Relaxed structures: SrPtZn

In SrPtZn, one Zn atom in 8 was replaced by Mg, Ga or In. All runs used one cell of 24 atoms, in which the atoms and the lattice relaxed.

SrPtZn (P63/mmc), relaxed in r2SCAN (VASP):
{"group": "P6_3/mmc", "cell": {"a": 4.357, "c": 8.615}, "sites": [["Pt", "2c", "1/3", "2/3", 0.25], ["Sr", "2a", 0, 0, 0], ["Zn", "2d", "1/3", "2/3", 0.75]]}

SrPtZn (P63/mmc), relaxed in PBEsol (VASP):
{"group": "P6_3/mmc", "cell": {"a": 4.347, "c": 8.382}, "sites": [["Pt", "2c", "1/3", "2/3", 0.25], ["Sr", "2a", 0, 0, 0], ["Zn", "2d", "1/3", "2/3", 0.75]]}

Mg substituting for Zn in SrPtZn (P63/mmc), 1 in 8, relaxed in r2SCAN (VASP):
{"group": "P-6m2", "cell": {"a": 8.756, "c": 8.618}, "sites": [["Mg", "1b", 0, 0, 0.5], ["Pt", "1a", 0, 0, 0], ["Pt", "1f", "2/3", "1/3", 0.5], ["Pt", "3j", 0.0001, 0.5001, 0], ["Pt", "3k", 0.1701, 0.3401, 0.5], ["Sr", "2h", "1/3", "2/3", 0.2497], ["Sr", "6n", 0.3384, 0.1692, 0.2473], ["Zn", "1e", "2/3", "1/3", 0], ["Zn", "3j", 0.1664, 0.3328, 0], ["Zn", "3k", 0.5014, 0.0028, 0.5]]}

Mg substituting for Zn in SrPtZn (P63/mmc), 1 in 8, relaxed in PBEsol (VASP):
{"group": "P-6m2", "cell": {"a": 8.772, "c": 8.277}, "sites": [["Mg", "1c", "1/3", "2/3", 0], ["Pt", "1a", 0, 0, 0], ["Pt", "1d", "1/3", "2/3", 0.5], ["Pt", "3j", 0.5038, 0.0076, 0], ["Pt", "3k", 0.3334, 0.1667, 0.5], ["Sr", "2i", "2/3", "1/3", 0.2507], ["Sr", "6n", 0.1639, 0.3278, 0.2527], ["Zn", "1b", 0, 0, 0.5], ["Zn", "3j", 0.3306, 0.1653, 0], ["Zn", "3k", 0.0006, 0.5003, 0.5]]}

Ga substituting for Zn in SrPtZn (P63/mmc), 1 in 8, relaxed in r2SCAN (VASP):
{"group": "P-6m2", "cell": {"a": 8.701, "c": 8.68}, "sites": [["Ga", "1b", 0, 0, 0.5], ["Pt", "1a", 0, 0, 0], ["Pt", "1f", "2/3", "1/3", 0.5], ["Pt", "3j", 0.0002, 0.5001, 0], ["Pt", "3k", 0.164, 0.328, 0.5], ["Sr", "2h", "1/3", "2/3", 0.2478], ["Sr", "6n", 0.3346, 0.1673, 0.2482], ["Zn", "1e", "2/3", "1/3", 0], ["Zn", "3j", 0.1664, 0.3328, 0], ["Zn", "3k", 0.002, 0.501, 0.5]]}

Ga substituting for Zn in SrPtZn (P63/mmc), 1 in 8, relaxed in PBEsol (VASP):
{"group": "P-6m2", "cell": {"a": 8.667, "c": 8.494}, "sites": [["Ga", "1c", "1/3", "2/3", 0], ["Pt", "1a", 0, 0, 0], ["Pt", "1d", "1/3", "2/3", 0.5], ["Pt", "3j", 0.0051, 0.5025, 0], ["Pt", "3k", 0.3336, 0.1668, 0.5], ["Sr", "2i", "2/3", "1/3", 0.2522], ["Sr", "6n", 0.1658, 0.3317, 0.2517], ["Zn", "1b", 0, 0, 0.5], ["Zn", "3j", 0.3353, 0.1677, 0], ["Zn", "3k", 0.0007, 0.5004, 0.5]]}

In substituting for Zn in SrPtZn (P63/mmc), 1 in 8, relaxed in r2SCAN (VASP):
{"group": "P-6m2", "cell": {"a": 8.778, "c": 8.661}, "sites": [["In", "1a", 0, 0, 0], ["Pt", "1b", 0, 0, 0.5], ["Pt", "1e", "2/3", "1/3", 0], ["Pt", "3j", 0.1736, 0.3473, 0], ["Pt", "3k", 0.5001, 0.0001, 0.5], ["Sr", "2h", "1/3", "2/3", 0.2526], ["Sr", "6n", 0.3389, 0.1694, 0.2544], ["Zn", "1f", "2/3", "1/3", 0.5], ["Zn", "3j", 0.5015, 0.003, 0], ["Zn", "3k", 0.1661, 0.3323, 0.5]]}

In substituting for Zn in SrPtZn (P63/mmc), 1 in 8, relaxed in PBEsol (VASP):
{"group": "P-6m2", "cell": {"a": 8.749, "c": 8.446}, "sites": [["In", "1d", "1/3", "2/3", 0.5], ["Pt", "1b", 0, 0, 0.5], ["Pt", "1c", "1/3", "2/3", 0], ["Pt", "3j", 0.3332, 0.1666, 0], ["Pt", "3k", 0.5067, 0.0135, 0.5], ["Sr", "2i", "2/3", "1/3", 0.2475], ["Sr", "6n", 0.1637, 0.3273, 0.2458], ["Zn", "1a", 0, 0, 0], ["Zn", "3j", 0.0012, 0.5006, 0], ["Zn", "3k", 0.3304, 0.1652, 0.5]]}
